Relaxed structures: Ga2Al6N4Sb3As

A uniaxial stress strained Ga2Al6N4Sb3As along [010]. Positive strain is tensile. Indices refer to the conventional cell of the ordered crystal (Cm). The atoms and the rest of the lattice relaxed, so that the only stress is the imposed one.

Ga2Al6N4Sb3As (Cm), relaxed in r2SCAN (VASP):
{"group": "Cm", "cell": {"a": 12.955, "b": 8.222, "c": 6.267, "beta": 118.66}, "sites": [["Al", "2a", 0.0535, 0.5, 0.0896], ["Al", "2a", 0.0587, 0, 0.5312], ["Al", "4b", 0.2027, 0.2399, 0.9571], ["Al", "4b", 0.2078, 0.2527, 0.4571], ["As", "2a", 0.3423, 0, 0.1185], ["Ga", "2a", 0.0673, 0.5, 0.5345], ["Ga", "2a", 0.0715, 0, 0.0977], ["N", "4b", 0.1248, 0.2992, 0.1267], ["N", "4b", 0.129, 0.2009, 0.628], ["Sb", "2a", 0.3474, 0.5, 0.0797], ["Sb", "2a", 0.3632, 0, 0.5695], ["Sb", "2a", 0.3674, 0.5, 0.6414]]}

Ga2Al6N4Sb3As (Cm), +1.5% uniaxial strain along [010], relaxed in r2SCAN (VASP):
{"group": "Cm", "cell": {"a": 12.909, "b": 8.346, "c": 6.255, "beta": 118.74}, "sites": [["Al", "2a", 0.0548, 0.5, 0.0882], ["Al", "2a", 0.0599, 0, 0.535], ["Al", "4b", 0.2031, 0.2401, 0.9576], ["Al", "4b", 0.2081, 0.2526, 0.4577], ["As", "2a", 0.3416, 0, 0.118], ["Ga", "2a", 0.0669, 0.5, 0.5348], ["Ga", "2a", 0.0713, 0, 0.0959], ["N", "4b", 0.1252, 0.3007, 0.1273], ["N", "4b", 0.1294, 0.199, 0.6284], ["Sb", "2a", 0.3466, 0.5, 0.0788], ["Sb", "2a", 0.3617, 0, 0.5682], ["Sb", "2a", 0.3658, 0.5, 0.6394]]}

Ga2Al6N4Sb3As (Cm), +1.5% uniaxial strain along [010], relaxed in PBEsol (VASP):
{"group": "Cm", "cell": {"a": 12.811, "b": 8.322, "c": 6.242, "beta": 118.73}, "sites": [["Al", "2a", 0.0508, 0.5, 0.0773], ["Al", "2a", 0.059, 0, 0.5434], ["Al", "4b", 0.2041, 0.2397, 0.9589], ["Al", "4b", 0.2067, 0.2523, 0.4553], ["As", "2a", 0.3463, 0, 0.1205], ["Ga", "2a", 0.0744, 0.5, 0.5516], ["Ga", "2a", 0.0751, 0, 0.0919], ["N", "4b", 0.1222, 0.2989, 0.1237], ["N", "4b", 0.1274, 0.2012, 0.6273], ["Sb", "2a", 0.3494, 0.5, 0.0817], ["Sb", "2a", 0.3605, 0, 0.5696], ["Sb", "2a", 0.3636, 0.5, 0.6336]]}

Ga2Al6N4Sb3As (Cm), +3% uniaxial strain along [010], relaxed in r2SCAN (VASP):
{"group": "Cm", "cell": {"a": 12.865, "b": 8.469, "c": 6.247, "beta": 118.86}, "sites": [["Al", "2a", 0.0559, 0.5, 0.087], ["Al", "2a", 0.061, 0, 0.5376], ["Al", "4b", 0.2031, 0.2403, 0.9577], ["Al", "4b", 0.2082, 0.2524, 0.458], ["As", "2a", 0.341, 0, 0.1182], ["Ga", "2a", 0.0667, 0.5, 0.5353], ["Ga", "2a", 0.0711, 0, 0.0945], ["N", "4b", 0.1255, 0.3022, 0.1277], ["N", "4b", 0.1297, 0.1972, 0.6286], ["Sb", "2a", 0.3458, 0.5, 0.0775], ["Sb", "2a", 0.3607, 0, 0.5683], ["Sb", "2a", 0.3646, 0.5, 0.6376]]}

Ga2Al6N4Sb3As (Cm), +3% uniaxial strain along [010], relaxed in PBEsol (VASP):
{"group": "Cm", "cell": {"a": 12.735, "b": 8.445, "c": 6.238, "beta": 118.9}, "sites": [["Al", "2a", 0.0515, 0.5, 0.0743], ["Al", "2a", 0.0604, 0, 0.5497], ["Al", "4b", 0.2049, 0.2403, 0.9597], ["Al", "4b", 0.2064, 0.252, 0.4548], ["As", "2a", 0.3462, 0, 0.1199], ["Ga", "2a", 0.0748, 0.5, 0.5543], ["Ga", "2a", 0.0754, 0, 0.0887], ["N", "4b", 0.1221, 0.3002, 0.1234], ["N", "4b", 0.1277, 0.1997, 0.628], ["Sb", "2a", 0.3497, 0.5, 0.0827], ["Sb", "2a", 0.3585, 0, 0.5671], ["Sb", "2a", 0.3613, 0.5, 0.6315]]}

Ga2Al6N4Sb3As (Cm), +4.5% uniaxial strain along [010], relaxed in r2SCAN (VASP):
{"group": "Cm", "cell": {"a": 12.836, "b": 8.592, "c": 6.243, "beta": 119.09}, "sites": [["Al", "2a", 0.4376, 0.5, 0.4128], ["Al", "2a", 0.4426, 0, 0.9709], ["Al", "4b", 0.2915, 0.2478, 0.0418], ["Al", "4b", 0.2971, 0.2595, 0.5519], ["As", "2a", 0.1604, 0.5, 0.4402], ["Ga", "2a", 0.4291, 0.5, 0.952], ["Ga", "2a", 0.4337, 0, 0.402], ["N", "4b", 0.3699, 0.3045, 0.3683], ["N", "4b", 0.3741, 0.1964, 0.8764], ["Sb", "2a", 0.136, 0, 0.9085], ["Sb", "2a", 0.1399, 0.5, 0.8497], ["Sb", "2a", 0.1555, 0, 0.3869]]}

Ga2Al6N4Sb3As (Cm), +4.5% uniaxial strain along [010], relaxed in PBEsol (VASP):
{"group": "Cm", "cell": {"a": 12.638, "b": 8.568, "c": 6.24, "beta": 119.03}, "sites": [["Al", "2a", 0.0512, 0.5, 0.0665], ["Al", "2a", 0.0617, 0, 0.5639], ["Al", "4b", 0.2041, 0.2513, 0.4521], ["Al", "4b", 0.2071, 0.2412, 0.9619], ["As", "2a", 0.3489, 0, 0.1208], ["Ga", "2a", 0.0756, 0, 0.0783], ["Ga", "2a", 0.076, 0.5, 0.5628], ["N", "4b", 0.122, 0.3018, 0.1217], ["N", "4b", 0.1281, 0.1982, 0.6302], ["Sb", "2a", 0.3533, 0.5, 0.0876], ["Sb", "2a", 0.3544, 0, 0.5625], ["Sb", "2a", 0.3561, 0.5, 0.6257]]}

Ga2Al6N4Sb3As (Cm), +4.5% uniaxial strain along [010], other dimensions held, relaxed in r2SCAN (VASP):
{"group": "Cm", "cell": {"a": 12.955, "b": 8.592, "c": 6.268, "beta": 118.66}, "sites": [["Al", "2a", 0.0595, 0.5, 0.0896], ["Al", "2a", 0.0626, 0, 0.5402], ["Al", "4b", 0.203, 0.2407, 0.9572], ["Al", "4b", 0.2082, 0.2522, 0.4583], ["As", "2a", 0.3383, 0, 0.1184], ["Ga", "2a", 0.0632, 0.5, 0.5293], ["Ga", "2a", 0.0697, 0, 0.0931], ["N", "4b", 0.1274, 0.304, 0.1298], ["N", "4b", 0.1309, 0.1951, 0.6296], ["Sb", "2a", 0.3448, 0.5, 0.0755], ["Sb", "2a", 0.3595, 0, 0.5675], ["Sb", "2a", 0.3635, 0.5, 0.6368]]}

Ga2Al6N4Sb3As (Cm), +4.5% uniaxial strain along [010], other dimensions held, relaxed in PBEsol (VASP):
{"group": "Cm", "cell": {"a": 12.875, "b": 8.568, "c": 6.251, "beta": 118.63}, "sites": [["Al", "2a", 0.0543, 0.5, 0.0753], ["Al", "2a", 0.0615, 0, 0.5511], ["Al", "4b", 0.2045, 0.2406, 0.9593], ["Al", "4b", 0.2064, 0.252, 0.4554], ["As", "2a", 0.3439, 0, 0.1197], ["Ga", "2a", 0.0724, 0.5, 0.5494], ["Ga", "2a", 0.0742, 0, 0.0894], ["N", "4b", 0.124, 0.3025, 0.1256], ["N", "4b", 0.129, 0.1971, 0.6293], ["Sb", "2a", 0.3482, 0.5, 0.0802], ["Sb", "2a", 0.3571, 0, 0.5651], ["Sb", "2a", 0.3604, 0.5, 0.6309]]}
